Relaxed structures: Ag5Sn

Biaxial strain was applied to Ag5Sn in the (0001) plane. Positive strain is tensile. The atoms and the rest of the lattice relaxed, so that the only stress is the imposed one.

Ag5Sn (P-62m), relaxed in r2SCAN+D3(BJ):
{"group": "P-62m", "cell": {"a": 5.066, "c": 4.804}, "sites": [["Ag", "2c", "1/3", "2/3", 0], ["Ag", "3g", 0, 0.6639, 0.5], ["Sn", "1a", 0, 0, 0]]}

Ag5Sn (P-62m), -2% biaxial strain in the (0001) plane, relaxed in r2SCAN:
{"group": "P-62m", "cell": {"a": 5.005, "c": 4.918}, "sites": [["Ag", "2c", "1/3", "2/3", 0], ["Ag", "3g", 0, 0.664, 0.5], ["Sn", "1a", 0, 0, 0]]}

Ag5Sn (P-62m), -2% biaxial strain in the (0001) plane, relaxed in PBEsol:
{"group": "P-62m", "cell": {"a": 4.948, "c": 4.854}, "sites": [["Ag", "2c", "1/3", "2/3", 0], ["Ag", "3g", 0, 0.6637, 0.5], ["Sn", "1a", 0, 0, 0]]}

Ag5Sn (P-62m), -2% biaxial strain in the (0001) plane, relaxed in r2SCAN+D3(BJ):
{"group": "P-62m", "cell": {"a": 4.965, "c": 4.875}, "sites": [["Ag", "2c", "1/3", "2/3", 0], ["Ag", "3g", 0, 0.6642, 0.5], ["Sn", "1a", 0, 0, 0]]}

Ag5Sn (P-62m), -2% biaxial strain in the (0001) plane, relaxed in HSE06:
{"group": "P-62m", "cell": {"a": 5.045, "c": 4.923}, "sites": [["Ag", "2c", "1/3", "2/3", 0], ["Ag", "3g", 0, 0.6643, 0.5], ["Sn", "1a", 0, 0, 0]]}

Ag5Sn (P-62m), -1% biaxial strain in the (0001) plane, relaxed in r2SCAN:
{"group": "P-62m", "cell": {"a": 5.056, "c": 4.883}, "sites": [["Ag", "2c", "1/3", "2/3", 0], ["Ag", "3g", 0, 0.6638, 0.5], ["Sn", "1a", 0, 0, 0]]}

Ag5Sn (P-62m), -1% biaxial strain in the (0001) plane, relaxed in PBEsol:
{"group": "P-62m", "cell": {"a": 4.999, "c": 4.819}, "sites": [["Ag", "2c", "1/3", "2/3", 0], ["Ag", "3g", 0, 0.6635, 0.5], ["Sn", "1a", 0, 0, 0]]}

Ag5Sn (P-62m), -1% biaxial strain in the (0001) plane, relaxed in r2SCAN+D3(BJ):
{"group": "P-62m", "cell": {"a": 5.016, "c": 4.841}, "sites": [["Ag", "2c", "1/3", "2/3", 0], ["Ag", "3g", 0, 0.6641, 0.5], ["Sn", "1a", 0, 0, 0]]}

Ag5Sn (P-62m), -1% biaxial strain in the (0001) plane, relaxed in HSE06:
{"group": "P-62m", "cell": {"a": 5.097, "c": 4.886}, "sites": [["Ag", "2c", "1/3", "2/3", 0], ["Ag", "3g", 0, 0.6643, 0.5], ["Sn", "1a", 0, 0, 0]]}

Ag5Sn (P-62m), +1% biaxial strain in the (0001) plane, relaxed in r2SCAN:
{"group": "P-62m", "cell": {"a": 5.158, "c": 4.805}, "sites": [["Ag", "2c", "1/3", "2/3", 0], ["Ag", "3g", 0, 0.6631, 0.5], ["Sn", "1a", 0, 0, 0]]}

Ag5Sn (P-62m), +1% biaxial strain in the (0001) plane, relaxed in PBEsol:
{"group": "P-62m", "cell": {"a": 5.1, "c": 4.74}, "sites": [["Ag", "2c", "1/3", "2/3", 0], ["Ag", "3g", 0, 0.6627, 0.5], ["Sn", "1a", 0, 0, 0]]}

Ag5Sn (P-62m), +1% biaxial strain in the (0001) plane, relaxed in r2SCAN+D3(BJ):
{"group": "P-62m", "cell": {"a": 5.117, "c": 4.766}, "sites": [["Ag", "2c", "1/3", "2/3", 0], ["Ag", "3g", 0, 0.6636, 0.5], ["Sn", "1a", 0, 0, 0]]}

Ag5Sn (P-62m), +1% biaxial strain in the (0001) plane, relaxed in HSE06:
{"group": "P-62m", "cell": {"a": 5.199, "c": 4.816}, "sites": [["Ag", "2c", "1/3", "2/3", 0], ["Ag", "3g", 0, 0.6651, 0.5], ["Sn", "1a", 0, 0, 0]]}

Ag5Sn (P-62m), +2% biaxial strain in the (0001) plane, relaxed in r2SCAN:
{"group": "P-62m", "cell": {"a": 5.209, "c": 4.764}, "sites": [["Ag", "2c", "1/3", "2/3", 0], ["Ag", "3g", 0, 0.6629, 0.5], ["Sn", "1a", 0, 0, 0]]}

Ag5Sn (P-62m), +2% biaxial strain in the (0001) plane, relaxed in PBEsol:
{"group": "P-62m", "cell": {"a": 5.15, "c": 4.7}, "sites": [["Ag", "2c", "1/3", "2/3", 0], ["Ag", "3g", 0, 0.6621, 0.5], ["Sn", "1a", 0, 0, 0]]}

Ag5Sn (P-62m), +2% biaxial strain in the (0001) plane, relaxed in r2SCAN+D3(BJ):
{"group": "P-62m", "cell": {"a": 5.168, "c": 4.728}, "sites": [["Ag", "2c", "1/3", "2/3", 0], ["Ag", "3g", 0, 0.6634, 0.5], ["Sn", "1a", 0, 0, 0]]}

Ag5Sn (P-62m), +2% biaxial strain in the (0001) plane, relaxed in HSE06:
{"group": "P-62m", "cell": {"a": 5.251, "c": 4.781}, "sites": [["Ag", "2c", "1/3", "2/3", 0], ["Ag", "3g", 0, 0.6653, 0.5], ["Sn", "1a", 0, 0, 0]]}

Ag5Sn (P-62m), +2% biaxial strain in the (0001) plane, other dimensions held, relaxed in r2SCAN:
{"group": "P-62m", "cell": {"a": 5.209, "c": 4.844}, "sites": [["Ag", "2c", "1/3", "2/3", 0], ["Ag", "3g", 0, 0.6629, 0.5], ["Sn", "1a", 0, 0, 0]]}

Ag5Sn (P-62m), +2% biaxial strain in the (0001) plane, other dimensions held, relaxed in PBEsol:
{"group": "P-62m", "cell": {"a": 5.15, "c": 4.78}, "sites": [["Ag", "2c", "1/3", "2/3", 0], ["Ag", "3g", 0, 0.6621, 0.5], ["Sn", "1a", 0, 0, 0]]}

Ag5Sn (P-62m), +2% biaxial strain in the (0001) plane, other dimensions held, relaxed in r2SCAN+D3(BJ):
{"group": "P-62m", "cell": {"a": 5.168, "c": 4.805}, "sites": [["Ag", "2c", "1/3", "2/3", 0], ["Ag", "3g", 0, 0.6633, 0.5], ["Sn", "1a", 0, 0, 0]]}

Ag5Sn (P-62m), +2% biaxial strain in the (0001) plane, other dimensions held, relaxed in HSE06:
{"group": "P-62m", "cell": {"a": 5.251, "c": 4.852}, "sites": [["Ag", "2c", "1/3", "2/3", 0], ["Ag", "3g", 0, 0.6651, 0.5], ["Sn", "1a", 0, 0, 0]]}
